Monoclinic Cs4MnCo3F12 from first principles

The starting structure is that of Cs2MnNiF6 (R3m), with the Mn on one of its sites replaced by Co, and Ni replaced by Co.

Method
VASP relaxed the atoms and the lattice in PBE+U, with PBE PAW potentials (F, Mn_pv, Co, Cs_sv), a 520 eV cutoff, Gaussian smearing of 0.05 eV, U = 3.9 eV on Mn d, U = 3.32 eV on Co d and 4×4×4 k-points along the computed cell's own vectors. r2SCAN was run once at that geometry, with no U, from the same starting spins. The spins are collinear and spin–orbit coupling is left out, so no moment has an orbital part. An atom's moment is the part within a sphere round it, so the atoms' moments needn't add up to the cell's. In a test, such moments on V to Ni lay typically 0.2 to 0.4 μB from measured ordered moments. In a test, a search of spin orders like the one below ended with antiparallel spins for three in four known antiferromagnets, and with parallel ones for seven in eight ferromagnets.

Computing times, on virtual CPUs of a shared server
Method | k-points | Work | Runs | Total CPU time
PBE+U (VASP) | 4×4×4 | 1 cell of 20 atoms, relaxed | 12 | 30 h
r2SCAN (VASP) | 4×4×4 | 1 cell of 20 atoms, fixed geometry | 1 | 40 h
A total includes any relaxation, mostly from another method's geometry, and further runs for band edges, spin states, other properties or references, whose cells and meshes can differ.

The relaxed crystal lies within 0.1 Å of the higher symmetry R-3m. In a test of crystals so near a higher symmetry, about one in twenty had stopped over 1 meV per atom short of its minimum. The PBE+U formation energy is against the pure elements, each relaxed by the same method but with no U on Mn or Co. It includes the fitted corrections of Wang et al. (2021) that the Materials Project uses: −0.462 eV for each F, −1.668 eV for each Mn and −1.638 eV for each Co. In a test on known compounds, such values lay typically 0.05 eV per atom from measured enthalpies, and over 0.18 in one case of ten. It doesn't show whether the crystal is stable against other compounds.

Structure
The crystal is monoclinic (C2/m). Its 20-atom cell in fractional coordinates:
a, b, c = 6.277, 6.277, 10.781 Å; α, β, γ = 107.1°, 107.1°, 59.9°
F 0.8282 0.3985 0.6334
F 0.399 0.8277 0.6334
F 0.4014 0.4009 0.6333
F 0.1703 0.599 0.3651
F 0.5995 0.1698 0.3651
F 0.5972 0.5966 0.3652
F 0.7012 0.2063 0.1178
F 0.2068 0.7007 0.1178
F 0.2075 0.207 0.1193
F 0.2974 0.7912 0.8807
F 0.7917 0.2968 0.8807
F 0.791 0.7905 0.8792
Mn 0.9993 0.9988 0.9992
Co 0.5899 0.5894 0.7752
Co 0.4993 0.4988 0.4992
Co 0.4086 0.4081 0.2233
Cs 0.8704 0.8699 0.6114
Cs 0.1282 0.1276 0.3871
Cs 0.7145 0.714 0.1417
Cs 0.284 0.2835 0.8568

Spin moments in μB, in the same order of atoms:
PBE+U: 0.06 0.06 0.06 0.06 0.06 0.06 0.01 0.01 0.01 0.01 0.01 0.01 −4.66 2.78 2.77 2.78 0.00 0.00 0.00 0.00
r2SCAN: 0.07 0.07 0.07 0.07 0.07 0.07 0.01 0.01 0.01 0.01 0.01 0.01 −4.60 2.74 2.74 2.74 0.00 0.00 0.00 0.00

Results
Property | Method and value
Net spin moment of the 20-atom cell | PBE+U gives 4.00 μB, r2SCAN gives 4.00 μB
Formation energy | PBE+U gives −2.739 eV/atom
Volume | PBE+U gives 17.28 Å³ per atom

In PBE+U the state given has antiparallel spins that don't cancel, and a gap at the computed k-points. Its spins started with sizes of 5 μB on Mn and 4 μB on Co. The crystal was first relaxed from a start with parallel spins, and two other patterns of signs were then tried at that geometry. The lower lay 14 meV per atom of Co or Mn below the first state, so it was relaxed in its turn and was taken further. The first had parallel spins, with a net moment of 14.00 μB for this cell. An order that wasn't tried may lie lower. While the symmetry was kept, the lowest of these states had partly filled d levels and no gap. So it was relaxed again with no symmetry, which lets the d orbitals fill otherwise. That lowered it by 132 meV per atom, and gave the structure and values here. The orders weren't compared again. Any distortions of under 0.02 Å were then averaged out. The crystal started in the space group R3m and ended in C2/m. That change may belong to this one state at 0 K, and need not be seen in a sample.